Crystal record: Yb2AgRu3Si4 (C222)

Yb2AgRu3Si4 was derived from YbAu2Si2 (I4/mmm) by replacing Au by Ru, then replacing 25% of the Ru by Ag in an ordered pattern.

Method
Our DFT code relaxed the cell in r2SCAN, with our DFT code's soft PAW datasets, plane waves to 500 eV, Gaussian smearing of 0.1 eV. A copy was also relaxed with PBEsol (our DFT code) and the machine-learned potential PET-OMat-S.

Computing times, on virtual CPUs of a shared AMD EPYC server
Method | k-points | One run
r2SCAN (our DFT code) | 6×6×5 | 2.6 min on 1 CPU
PBEsol (our DFT code) | 6×6×5 | 1.9 min on 1 CPU
TPSS (VASP) | 6×6×5 | not given
r2SCAN-L (VASP) | 6×6×5 | not given
PET-OMat-S | n/a | under 1 s on 1 CPU
One run is the wall time to compute the 10-atom cell from scratch, at fixed geometry with those k-points, plus any analysis of its bands, orbitals and charges, which differs between methods.

The density of states is a broadened average over interpolated bands, and can be 20% or more from the value at the Fermi level itself.

Structure
The crystal is orthorhombic (C222). Its primitive cell in extended XYZ format, in Å:
10
Lattice="-2.059 -2.059 -4.9722 2.059 2.059 -4.9722 4.1171 -4.1171 0" pbc="T T T"
Si 4.114 -4 -6.209
Si 2.061 -2.176 -1.236
Si 2.176 -2.061 -8.708
Si 4 -4.114 -3.736
Yb 0.001 -0.001 0
Yb 2.057 -2.057 -4.972
Ag 2.059 0 -2.486
Ru 2.058 -4.117 -2.486
Ru 0 -2.059 -2.486
Ru 4.117 -2.058 -2.486

Stability
At 0 K, r2SCAN finds no imaginary vibration at the zone centre. Its r2SCAN energy of mixing from YbRu2Si2 and YbAg2Si2 in the I4/mmm structure is +23 meV/atom.

Properties
Method | Formation energy (eV/atom) | Volume per atom (Å³) | Bulk modulus (GPa) | Density of states within 0.4 eV of E_F (states/eV per atom)
r2SCAN | −0.713 | 16.86 | n/a | 2.34
PBEsol | −0.690 | 16.53 | 139 | 2.56
PET-OMat-S | −0.699 | 16.73 | 144 | n/a

It has no band gap in r2SCAN, and the states at the Fermi level are mainly Yb f. TPSS in the program VASP disagrees on the density of states within 0.4 eV of E_F, giving 0.50 states/eV per atom. OptB88-vdW in the program VASP disagrees on the density of states within 0.4 eV of E_F, giving 0.50 states/eV per atom.